Relaxed structures: Sn2S3Se

In Sn2S3Se, one Sn atom in 8 (next to 6 S) was replaced by Al or Sb. All runs used one cell of 24 atoms, in which the atoms and the lattice relaxed.

Sn2S3Se (P3m1), relaxed in r2SCAN+D3(BJ) (VASP):
{"group": "P3m1", "cell": {"a": 3.702, "c": 12.05}, "sites": [["S", "1a", 0, 0, 0.5079], ["S", "1a", 0, 0, 0.997], ["S", "1c", "2/3", "1/3", 0.748], ["Se", "1b", "1/3", "2/3", 0.251], ["Sn", "1b", "1/3", "2/3", 0.6283], ["Sn", "1c", "2/3", "1/3", 0.1178]]}

Al substituting for Sn (next to 6 S) in Sn2S3Se (P3m1), 1 in 8, spin-polarized, relaxed in r2SCAN+D3(BJ) (VASP):
{"group": "P3m1", "cell": {"a": 7.39, "c": 11.554}, "sites": [["Al", "1a", 0, 0, 0.6277], ["S", "1b", "1/3", "2/3", 0.5022], ["S", "1b", "1/3", "2/3", 0.9922], ["S", "1c", "2/3", "1/3", 0.7518], ["S", "3d", 0.1605, 0.3209, 0.7456], ["S", "3d", 0.3203, 0.1602, 0.5086], ["S", "3d", 0.3315, 0.1658, 0.9923], ["Se", "1a", 0, 0, 0.2578], ["Se", "3d", 0.5008, 0.0016, 0.2573], ["Sn", "1c", "2/3", "1/3", 0.1172], ["Sn", "3d", 0.0002, 0.5001, 0.6276], ["Sn", "3d", 0.1671, 0.3342, 0.1189]]}

Al substituting for Sn (next to 6 S) in Sn2S3Se (P3m1), 1 in 8, spin-polarized, relaxed in rev-vdW-DF2 (VASP):
{"group": "P3m1", "cell": {"a": 7.437, "c": 11.461}, "sites": [["Al", "1a", 0, 0, 0.6278], ["S", "1b", "1/3", "2/3", 0.4988], ["S", "1b", "1/3", "2/3", 0.9886], ["S", "1c", "2/3", "1/3", 0.7549], ["S", "3d", 0.1599, 0.3198, 0.7483], ["S", "3d", 0.3195, 0.1598, 0.5056], ["S", "3d", 0.3318, 0.1659, 0.9887], ["Se", "1a", 0, 0, 0.2617], ["Se", "3d", 0.5009, 0.0017, 0.2615], ["Sn", "1c", "2/3", "1/3", 0.1169], ["Sn", "3d", 0.0001, 0.5001, 0.6278], ["Sn", "3d", 0.1671, 0.3342, 0.1186]]}

Sb substituting for Sn (next to 6 S) in Sn2S3Se (P3m1), 1 in 8, relaxed in r2SCAN+D3(BJ) (VASP):
{"group": "P3m1", "cell": {"a": 7.422, "c": 12.024}, "sites": [["S", "1b", "1/3", "2/3", 0.5072], ["S", "1b", "1/3", "2/3", 0.9976], ["S", "1c", "2/3", "1/3", 0.7474], ["S", "3d", 0.1705, 0.3409, 0.7496], ["S", "3d", 0.3333, 0.1667, 0.9975], ["S", "3d", 0.3407, 0.1703, 0.5052], ["Sb", "1a", 0, 0, 0.6281], ["Se", "1a", 0, 0, 0.2516], ["Se", "3d", 0.5, 0.0001, 0.2517], ["Sn", "1c", "2/3", "1/3", 0.1184], ["Sn", "3d", 0.1666, 0.3333, 0.1184], ["Sn", "3d", 0.5001, 0.0001, 0.6275]]}

Sb substituting for Sn (next to 6 S) in Sn2S3Se (P3m1), 1 in 8, relaxed in rev-vdW-DF2 (VASP):
{"group": "P3m1", "cell": {"a": 7.481, "c": 11.867}, "sites": [["S", "1b", "1/3", "2/3", 0.5037], ["S", "1b", "1/3", "2/3", 0.9939], ["S", "1c", "2/3", "1/3", 0.7507], ["S", "3d", 0.1703, 0.3407, 0.7531], ["S", "3d", 0.3333, 0.1667, 0.9939], ["S", "3d", 0.3412, 0.1706, 0.5014], ["Sb", "1a", 0, 0, 0.628], ["Se", "1a", 0, 0, 0.2555], ["Se", "3d", 0.5, 0.0001, 0.2556], ["Sn", "1c", "2/3", "1/3", 0.1184], ["Sn", "3d", 0.1666, 0.3332, 0.1184], ["Sn", "3d", 0.5001, 0.0002, 0.6276]]}
